Relaxed structures from a DFT study of Ge on Dy's site in Dy2O3 (Ia-3)

They can include metastable forms and reference structures, such as a clean host or a free molecule. Learned potentials proposed many of the starting structures, and made any amorphous part.

A periodic cell (Dy31GeO48, charge +1), relaxed in DD-RSH-CAM:
80
Lattice="0 0 -10.5989 0 10.5989 0 10.5989 0 0" pbc="T T T"
Dy 8 2.239 -10.568
Dy 2.626 2.965 -10.552
O 9.31 9.363 -9.82
O 3.842 1.38 -9.562
O 6.833 3.912 -9.558
O 1.497 6.728 -9.57
O 9.813 1.287 -9.365
O 1.234 9.816 -9.312
O 1.04 3.844 -9.221
O 6.358 6.824 -9.249
O 4.166 9.107 -9.239
O 6.729 1.03 -9.103
O 3.923 4.248 -9.101
O 9.238 6.431 -9.111
Dy 0.035 8.001 -8.363
Dy 5.321 2.655 -8.293
Dy 2.965 0.051 -7.975
Dy 7.622 5.323 -7.958
Dy 8.36 10.558 -8.003
Dy 2.31 5.324 -7.944
Dy 0.048 2.626 -7.637
Dy 5.277 7.955 -7.623
O 1.377 1.04 -6.757
O 9.246 4.236 -6.83
O 3.918 6.359 -6.786
O 6.684 9.557 -6.835
O 4.248 1.5 -6.678
O 6.359 3.814 -6.684
O 1.042 6.834 -6.689
O 9.569 9.1 -6.729
O 9.106 1.361 -6.435
O 1.498 3.923 -6.353
O 6.782 6.678 -6.362
O 3.769 9.246 -6.365
Dy 10.595 0 -5.299
Dy 2.658 2.309 -5.28
Dy 7.955 2.978 -5.322
Dy 5.297 5.298 -5.302
Dy 10.595 5.303 -5.304
Dy 2.643 7.62 -5.277
Dy 7.94 8.288 -5.329
Dy 5.296 10.597 -5.301
O 6.824 1.352 -4.243
O 3.812 3.918 -4.241
O 9.095 6.676 -4.247
O 1.49 9.239 -4.171
O 1.031 1.5 -3.874
O 9.559 3.766 -3.915
O 4.24 6.784 -3.922
O 6.351 9.097 -3.925
O 3.91 1.042 -3.767
O 6.677 4.24 -3.819
O 1.351 6.358 -3.775
O 9.216 9.555 -3.844
Dy 5.323 2.643 -2.98
Dy 10.553 7.971 -2.969
Dy 8.285 5.272 -2.66
Dy 2.235 0.036 -2.599
Dy 2.979 5.279 -2.644
Dy 7.63 10.555 -2.631
Dy 5.272 7.942 -2.312
Dy 10.556 2.594 -2.238
O 1.36 4.165 -1.496
O 6.675 6.353 -1.504
O 3.87 9.569 -1.501
O 6.429 1.49 -1.363
O 4.235 3.77 -1.355
O 9.555 6.756 -1.384
O 9.361 0.779 -1.289
O 0.781 9.308 -1.238
O 9.1 3.873 -1.033
O 3.764 6.687 -1.042
O 6.756 9.219 -1.044
O 1.288 1.236 -0.785
Ge 0.001 0.001 -0.001
Dy 5.298 -0.001 -0.002
Dy 0 5.299 -0.004
Dy 5.298 5.297 -0.005
Dy 7.968 7.633 -0.048
Dy 2.596 8.363 -0.04

A periodic cell (Dy31GeO48, net moment 1 μB), relaxed in DD-RSH-CAM:
80
Lattice="0 0 -10.5989 0 10.5989 0 10.5989 0 0" pbc="T T T"
Dy 2.644 2.985 -10.565
Ge 0.149 0.135 -10.465
O 3.836 1.379 -9.562
O 6.813 3.912 -9.578
O 1.495 6.733 -9.541
O 9.803 1.317 -9.375
O 9.003 9.149 -9.449
O 1.23 9.81 -9.286
O 1.046 3.832 -9.225
O 6.332 6.786 -9.247
O 4.203 9.12 -9.22
O 6.735 1.06 -9.112
O 3.915 4.244 -9.116
O 9.246 6.331 -9.104
Dy 5.329 2.652 -8.307
Dy 10.564 7.987 -8.343
Dy 2.988 0.04 -7.963
Dy 7.611 5.294 -7.971
Dy 8.299 10.555 -7.959
Dy 2.3 5.325 -7.95
Dy 0.04 2.641 -7.618
Dy 5.291 7.948 -7.626
O 1.38 1.043 -6.773
O 9.233 4.229 -6.825
O 3.924 6.346 -6.8
O 6.668 9.549 -6.809
O 4.247 1.489 -6.692
O 6.348 3.802 -6.681
O 1.03 6.81 -6.689
O 9.583 9.102 -6.651
O 9.123 1.385 -6.401
O 1.492 3.916 -6.357
O 6.792 6.667 -6.367
O 3.781 9.23 -6.376
Dy 10.588 0.006 -5.285
Dy 2.656 2.3 -5.281
Dy 7.95 2.979 -5.315
Dy 5.303 5.299 -5.307
Dy 10.586 5.307 -5.32
Dy 2.636 7.611 -5.307
Dy 7.948 8.28 -5.308
Dy 5.286 10.582 -5.299
O 6.787 1.359 -4.276
O 3.806 3.923 -4.26
O 9.085 6.654 -4.271
O 1.503 9.246 -4.27
O 6.334 9.082 -3.952
O 1.065 1.496 -3.873
O 9.552 3.796 -3.938
O 4.24 6.787 -3.938
O 3.915 1.028 -3.794
O 6.669 4.238 -3.815
O 1.361 6.33 -3.817
O 9.221 9.543 -3.819
Dy 5.298 2.634 -2.996
Dy 10.595 7.952 -2.985
Dy 2.982 5.288 -2.659
Dy 8.279 5.298 -2.659
Dy 7.622 10.596 -2.654
Dy 2.263 10.565 -2.616
Dy 10.555 2.649 -2.31
Dy 5.298 7.946 -2.327
O 9.149 1.162 -1.616
O 1.388 4.204 -1.483
O 6.654 6.333 -1.522
O 3.953 9.578 -1.503
O 6.331 1.497 -1.362
O 4.232 3.779 -1.373
O 9.546 6.786 -1.386
O 1.151 9.003 -1.449
O 3.797 6.667 -1.055
O 6.787 9.218 -1.062
O 9.104 3.956 -1.024
O 1.317 1.228 -0.793
Dy 7.995 2.26 -0.043
Dy 0.009 5.319 -0.018
Dy 5.306 5.286 -0.021
Dy 7.955 7.622 -0.01
Dy 2.648 8.294 -0.049
Dy 5.322 10.586 0

A periodic cell (Dy31GeO48, charge -1), relaxed in HSE06:
80
Lattice="0 0 -10.5989 0 10.5989 0 10.5989 0 0" pbc="T T T"
Dy 2.648 2.967 -10.578
Dy 0.019 5.29 -10.585
Dy 7.954 7.603 -10.572
O 3.809 1.35 -9.557
O 6.787 3.907 -9.579
O 1.516 6.695 -9.546
O 8.921 9.085 -9.344
O 1.077 3.81 -9.208
O 6.333 6.758 -9.227
O 4.245 9.068 -9.223
O 1.348 9.624 -9.246
O 6.641 1.006 -9.11
O 9.384 1.692 -9.099
O 3.931 4.241 -9.102
O 9.259 6.287 -9.082
Dy 5.318 2.627 -8.307
Dy 10.567 7.987 -8.319
Dy 2.98 0.003 -7.97
Dy 8.319 0.042 -7.973
Dy 7.622 5.26 -7.964
Dy 2.32 5.312 -7.945
Dy 10.589 2.653 -7.6
Dy 5.336 7.947 -7.611
O 1.381 1.032 -6.798
O 9.233 4.267 -6.761
O 3.957 6.342 -6.798
O 6.687 9.564 -6.792
O 4.251 1.481 -6.692
O 6.359 3.773 -6.667
O 1.057 6.823 -6.676
O 9.625 9.115 -6.627
O 6.83 6.655 -6.351
O 3.797 9.222 -6.364
O 9.14 1.378 -6.253
O 1.527 3.957 -6.321
Dy 0.01 0.012 -5.27
Dy 2.665 2.312 -5.315
Dy 7.977 2.99 -5.265
Dy 0.01 5.322 -5.305
Dy 5.325 5.29 -5.304
Dy 2.662 7.608 -5.299
Dy 7.977 8.3 -5.319
Dy 5.311 10.589 -5.319
O 6.774 1.367 -4.279
O 3.823 3.922 -4.265
O 9.117 6.687 -4.241
O 1.529 9.224 -4.227
O 6.336 9.071 -3.962
O 1.098 1.511 -3.914
O 9.593 3.838 -3.919
O 4.267 6.777 -3.939
O 3.944 1.04 -3.819
O 6.69 4.257 -3.786
O 1.38 6.35 -3.788
O 9.235 9.539 -3.789
Dy 5.311 2.636 -2.993
Dy 0.001 7.958 -2.978
Dy 2.354 0.001 -2.659
Dy 7.603 0.007 -2.658
Dy 2.998 5.278 -2.654
Dy 8.315 5.306 -2.632
Dy 0.002 2.645 -2.316
Dy 5.324 7.928 -2.326
O 9.079 1.271 -1.746
O 1.403 4.24 -1.472
O 6.669 6.318 -1.508
O 3.95 9.523 -1.516
O 6.265 1.455 -1.375
O 4.247 3.778 -1.373
O 9.585 6.819 -1.352
O 1.081 9.128 -1.349
O 3.811 6.647 -1.059
O 6.808 9.2 -1.058
O 1.501 1.272 -0.991
O 9.119 3.984 -1.015
Ge 0.268 10.459 -0.126
Dy 7.991 2.287 -0.038
Dy 5.311 5.269 -0.01
Dy 2.69 8.263 -0.011
Dy 5.325 10.573 0.001

A periodic cell (Dy31GeO48, charge -1), relaxed in DD-RSH-CAM:
80
Lattice="0 0 -10.5989 0 10.5989 0 10.5989 0 0" pbc="T T T"
Dy 2.648 2.964 -10.581
Dy 0.02 5.288 -10.582
Dy 7.957 7.606 -10.57
O 3.809 1.351 -9.552
O 6.785 3.907 -9.576
O 1.514 6.696 -9.541
O 8.951 9.089 -9.358
O 1.351 9.625 -9.271
O 1.079 3.81 -9.204
O 6.337 6.76 -9.225
O 4.238 9.071 -9.219
O 6.64 1.004 -9.119
O 9.343 1.729 -9.066
O 3.934 4.239 -9.103
O 9.255 6.292 -9.083
Dy 5.322 2.626 -8.309
Dy 10.568 7.982 -8.318
Dy 2.981 0.006 -7.969
Dy 8.325 0.042 -7.978
Dy 7.622 5.258 -7.962
Dy 2.322 5.307 -7.943
Dy 10.584 2.657 -7.593
Dy 5.334 7.946 -7.609
O 1.378 1.028 -6.799
O 9.232 4.271 -6.752
O 3.953 6.345 -6.793
O 6.687 9.558 -6.794
O 4.247 1.478 -6.697
O 6.36 3.772 -6.666
O 1.062 6.818 -6.674
O 9.617 9.12 -6.635
O 6.826 6.655 -6.351
O 3.794 9.222 -6.366
O 9.139 1.376 -6.251
O 1.525 3.956 -6.321
Dy 0.008 0.01 -5.267
Dy 2.664 2.311 -5.319
Dy 7.979 2.988 -5.261
Dy 0.012 5.321 -5.298
Dy 5.324 5.289 -5.305
Dy 2.661 7.606 -5.295
Dy 7.976 8.3 -5.321
Dy 5.312 10.591 -5.324
O 6.767 1.369 -4.279
O 3.82 3.92 -4.261
O 9.122 6.69 -4.234
O 1.518 9.218 -4.218
O 6.337 9.073 -3.965
O 1.099 1.504 -3.92
O 9.593 3.84 -3.916
O 4.264 6.774 -3.936
O 3.942 1.042 -3.826
O 6.689 4.256 -3.786
O 1.381 6.357 -3.783
O 9.231 9.534 -3.795
Dy 5.309 2.637 -2.994
Dy 10.594 7.958 -2.975
Dy 2.361 0.002 -2.665
Dy 7.598 0.009 -2.66
Dy 2.998 5.278 -2.652
Dy 8.318 5.302 -2.63
Dy 0.006 2.638 -2.313
Dy 5.328 7.926 -2.327
O 9.058 1.294 -1.771
O 1.406 4.241 -1.465
O 6.676 6.322 -1.503
O 3.944 9.512 -1.513
O 6.261 1.452 -1.379
O 4.246 3.782 -1.374
O 9.585 6.815 -1.35
O 1.077 9.145 -1.329
O 3.819 6.647 -1.062
O 6.801 9.2 -1.058
O 1.526 1.275 -1.017
O 9.129 3.98 -1.018
Ge 0.307 10.435 -0.123
Dy 7.988 2.285 -0.042
Dy 5.314 5.267 -0.01
Dy 2.7 8.254 -0.009
Dy 5.318 10.573 -0.001

A periodic cell (Dy31GeO48, atomic moments summing to 0.8 μB), relaxed in r2SCAN:
80
Lattice="0 0 -10.5989 0 10.5989 0 10.5989 0 0" pbc="T T T"
Dy 2.627 2.978 -10.565
Dy 5.304 10.592 -10.597
Ge 0.113 10.593 -10.489
O 3.825 1.378 -9.551
O 6.801 3.914 -9.57
O 9.126 9.21 -9.553
O 1.495 6.723 -9.531
O 9.731 1.349 -9.337
O 1.041 3.829 -9.215
O 6.337 6.798 -9.237
O 4.199 9.107 -9.214
O 1.274 9.75 -9.234
O 6.721 1.044 -9.12
O 3.918 4.247 -9.102
O 9.232 6.356 -9.09
Dy 5.323 2.648 -8.306
Dy 10.579 7.962 -8.319
Dy 2.988 0.038 -7.952
Dy 7.604 5.294 -7.961
Dy 8.319 10.568 -7.979
Dy 2.301 5.311 -7.939
Dy 0.024 2.632 -7.623
Dy 5.285 7.945 -7.615
O 1.371 1.036 -6.772
O 9.225 4.235 -6.815
O 3.917 6.345 -6.786
O 6.668 9.551 -6.819
O 4.24 1.492 -6.685
O 6.344 3.799 -6.674
O 1.035 6.806 -6.672
O 9.568 9.105 -6.672
O 9.105 1.375 -6.389
O 6.784 6.665 -6.355
O 3.775 9.228 -6.358
O 1.484 3.915 -6.349
Dy 10.58 0.006 -5.28
Dy 2.643 2.3 -5.281
Dy 7.947 2.982 -5.3
Dy 5.295 5.295 -5.299
Dy 10.582 5.302 -5.306
Dy 2.634 7.61 -5.286
Dy 7.94 8.286 -5.311
Dy 5.281 10.587 -5.303
O 6.766 1.365 -4.279
O 3.792 3.924 -4.253
O 9.088 6.669 -4.257
O 1.483 9.234 -4.233
O 6.317 9.078 -3.956
O 1.049 1.493 -3.886
O 9.55 3.811 -3.93
O 4.239 6.783 -3.924
O 3.903 1.029 -3.792
O 6.665 4.244 -3.804
O 1.351 6.343 -3.795
O 9.205 9.546 -3.819
Dy 5.284 2.638 -2.991
Dy 10.573 7.962 -2.974
Dy 7.591 0.003 -2.661
Dy 2.975 5.29 -2.644
Dy 8.284 5.298 -2.648
Dy 2.255 10.588 -2.605
Dy 10.559 2.648 -2.3
Dy 5.293 7.947 -2.316
O 9.089 1.211 -1.679
O 1.383 4.229 -1.467
O 6.659 6.343 -1.505
O 3.92 9.561 -1.496
O 6.295 1.489 -1.362
O 4.23 3.791 -1.366
O 9.544 6.793 -1.372
O 1.041 9.094 -1.354
O 9.105 3.964 -1.011
O 3.791 6.674 -1.044
O 6.779 9.222 -1.047
O 1.353 1.265 -0.864
Dy 7.989 2.259 -0.052
Dy 0.002 5.312 -0.004
Dy 5.302 5.286 -0.008
Dy 7.955 7.625 -0.012
Dy 2.645 8.3 -0.03
